Relaxed structures: VOs2Al

In VOs2Al, every V atom was replaced by Nb, Mo or Ta. Each began in the structure of VOs2Al, and the atoms and the lattice relaxed within its symmetry.

VOs2Al (Fm-3m), relaxed in PBEsol (GPAW):
{"group": "Fm-3m", "cell": {"a": 5.981}, "sites": [["Al", "4a", 0, 0, 0], ["Os", "8c", 0.25, 0.25, 0.25], ["V", "4b", 0, 0, 0.5]]}

VOs2Al (Fm-3m), relaxed in LDA (VASP):
{"group": "Fm-3m", "cell": {"a": 5.956}, "sites": [["Al", "4a", 0, 0, 0], ["Os", "8c", 0.25, 0.25, 0.25], ["V", "4b", 0, 0, 0.5]]}

VOs2Al (Fm-3m), relaxed in r2SCAN+rVV10 (VASP):
{"group": "Fm-3m", "cell": {"a": 5.992}, "sites": [["Al", "4a", 0, 0, 0], ["Os", "8c", 0.25, 0.25, 0.25], ["V", "4b", 0, 0, 0.5]]}

VOs2Al (Fm-3m), relaxed in PBE (CP2K):
{"group": "Fm-3m", "cell": {"a": 6.018}, "sites": [["Al", "4a", 0, 0, 0], ["Os", "8c", 0.25, 0.25, 0.25], ["V", "4b", 0, 0, 0.5]]}

NbOs2Al (Fm-3m), relaxed in PBEsol (GPAW):
{"group": "Fm-3m", "cell": {"a": 6.164}, "sites": [["Al", "4a", 0, 0, 0], ["Nb", "4b", 0, 0, 0.5], ["Os", "8c", 0.25, 0.25, 0.25]]}

NbOs2Al (Fm-3m), relaxed in LDA (VASP):
{"group": "Fm-3m", "cell": {"a": 6.16}, "sites": [["Al", "4a", 0, 0, 0], ["Nb", "4b", 0, 0, 0.5], ["Os", "8c", 0.25, 0.25, 0.25]]}

NbOs2Al (Fm-3m), relaxed in r2SCAN+rVV10 (VASP):
{"group": "Fm-3m", "cell": {"a": 6.2}, "sites": [["Al", "4a", 0, 0, 0], ["Nb", "4b", 0, 0, 0.5], ["Os", "8c", 0.25, 0.25, 0.25]]}

NbOs2Al (Fm-3m), relaxed in PBE (CP2K):
{"group": "Fm-3m", "cell": {"a": 6.212}, "sites": [["Al", "4a", 0, 0, 0], ["Nb", "4b", 0, 0, 0.5], ["Os", "8c", 0.25, 0.25, 0.25]]}

MoOs2Al (Fm-3m), relaxed in PBEsol (GPAW):
{"group": "Fm-3m", "cell": {"a": 6.093}, "sites": [["Al", "4a", 0, 0, 0], ["Mo", "4b", 0, 0, 0.5], ["Os", "8c", 0.25, 0.25, 0.25]]}

MoOs2Al (Fm-3m), relaxed in r2SCAN+rVV10 (VASP):
{"group": "Fm-3m", "cell": {"a": 6.11}, "sites": [["Al", "4a", 0, 0, 0], ["Mo", "4b", 0, 0, 0.5], ["Os", "8c", 0.25, 0.25, 0.25]]}

MoOs2Al (Fm-3m), relaxed in PBE (CP2K):
{"group": "Fm-3m", "cell": {"a": 6.137}, "sites": [["Al", "4a", 0, 0, 0], ["Mo", "4b", 0, 0, 0.5], ["Os", "8c", 0.25, 0.25, 0.25]]}

TaOs2Al (Fm-3m), relaxed in PBEsol (GPAW):
{"group": "Fm-3m", "cell": {"a": 6.169}, "sites": [["Al", "4a", 0, 0, 0], ["Os", "8c", 0.25, 0.25, 0.25], ["Ta", "4b", 0, 0, 0.5]]}

TaOs2Al (Fm-3m), relaxed in LDA (VASP):
{"group": "Fm-3m", "cell": {"a": 6.149}, "sites": [["Al", "4a", 0, 0, 0], ["Os", "8c", 0.25, 0.25, 0.25], ["Ta", "4b", 0, 0, 0.5]]}

TaOs2Al (Fm-3m), relaxed in r2SCAN+rVV10 (VASP):
{"group": "Fm-3m", "cell": {"a": 6.184}, "sites": [["Al", "4a", 0, 0, 0], ["Os", "8c", 0.25, 0.25, 0.25], ["Ta", "4b", 0, 0, 0.5]]}

TaOs2Al (Fm-3m), relaxed in PBE (CP2K):
{"group": "Fm-3m", "cell": {"a": 6.204}, "sites": [["Al", "4a", 0, 0, 0], ["Os", "8c", 0.25, 0.25, 0.25], ["Ta", "4b", 0, 0, 0.5]]}

TaOs2Al (Fm-3m), held on the lattice of VOs2Al, relaxed in PBEsol (GPAW):
{"group": "Fm-3m", "cell": {"a": 5.981}, "sites": [["Al", "4a", 0, 0, 0], ["Os", "8c", 0.25, 0.25, 0.25], ["Ta", "4b", 0, 0, 0.5]]}

TaOs2Al (Fm-3m), held on the lattice of VOs2Al, relaxed in LDA (VASP):
{"group": "Fm-3m", "cell": {"a": 5.956}, "sites": [["Al", "4a", 0, 0, 0], ["Os", "8c", 0.25, 0.25, 0.25], ["Ta", "4b", 0, 0, 0.5]]}

TaOs2Al (Fm-3m), held on the lattice of VOs2Al, relaxed in r2SCAN+rVV10 (VASP):
{"group": "Fm-3m", "cell": {"a": 5.992}, "sites": [["Al", "4a", 0, 0, 0], ["Os", "8c", 0.25, 0.25, 0.25], ["Ta", "4b", 0, 0, 0.5]]}

TaOs2Al (Fm-3m), held on the lattice of VOs2Al, relaxed in PBE (CP2K):
{"group": "Fm-3m", "cell": {"a": 6.018}, "sites": [["Al", "4a", 0, 0, 0], ["Os", "8c", 0.25, 0.25, 0.25], ["Ta", "4b", 0, 0, 0.5]]}
